Crystal record: RbSiH3 (P21/m)

The starting structure is a calculated one from the Open Quantum Materials Database.

Our DFT code relaxed the cell in HSE06, with our DFT code's soft PAW datasets, plane waves to 420 eV, Gaussian smearing of 0.02 eV. That geometry also served for G0W0@r2SCAN (VASP). A copy was also relaxed with r2SCAN (our DFT code).

Computing times, on virtual CPUs of a shared AMD EPYC server
Method | k-points | One run
HSE06 (our DFT code) | 5×5×4 | 36 s on 2 CPUs
r2SCAN (our DFT code) | 5×5×4 | 27 s on 1 CPU
r2SCAN+SOC (our DFT code) | 5×5×4 | 41 s on 1 CPU
HISS (our DFT code) | 3×3×2 | 25 s on 1 CPU
G0W0@r2SCAN (VASP) | 3×3×2 | not given
evGW@r2SCAN (VASP) | 3×3×2 | not given
One run is the wall time to compute the 10-atom cell from scratch, at fixed geometry with those k-points, plus any analysis of its bands, orbitals and charges, which differs between methods. Semilocal runs correct the energies, forces and stresses of HISS (our DFT code) for a coarse k-mesh, and a single run's time leaves them out.

The G0W0@r2SCAN gap is rough, as its basis and k-mesh aren't fully converged.

The crystal is monoclinic (P21/m). Its primitive cell in POSCAR format:
RbSiH3
1.0
4.9789 0 -0.0631
0 5.5724 0
-2.3082 0 6.8042
H Si Rb
6 2 2
Direct
0.1357 0.25 0.8398
0.8643 0.75 0.1602
0.3558 0.0485 0.662
0.6442 0.9515 0.338
0.6442 0.5485 0.338
0.3558 0.4515 0.662
0.432 0.25 0.8184
0.568 0.75 0.1816
0.1112 0.25 0.2478
0.8888 0.75 0.7522

Property | HSE06 | G0W0@r2SCAN | r2SCAN
Band gap (eV) | 2.88 | 4.04 | 2.29
Formation energy (eV/atom) | −0.152 | n/a | −0.191
Volume per atom (Å³) | 18.80 | n/a | 18.31
Harmonic-mean electron mass (m_e) | n/a | n/a | 0.699

In HSE06 the gap is indirect. evGW@r2SCAN tends to overestimate gaps. The self-consistent evGW@r2SCAN in the program VASP gives a band gap of 4.72 eV. LDA in our DFT code disagrees on the harmonic-mean electron mass, giving 1.040 m_e. Local-orbital LDA in the program SIESTA disagrees on the volume per atom, giving 15.75 Å³. The machine-learned potential SevenNet-0 has no result, as it relaxes the crystal to another structure. The cohesive energies that follow leave out zero-point motion and spin-orbit coupling. Auxiliary-field quantum Monte Carlo (AFQMC, in our DFT code with VASP) gives a cohesive energy of 2.71 ± 0.05 eV/atom at the HSE06 geometry, while PBEsol gives 2.69, r2SCAN gives 2.67, Hartree-Fock gives 1.94 and the RPA on Hartree-Fock's orbitals gives 2.52.

At 0 K, HSE06 finds no imaginary vibration at the zone centre.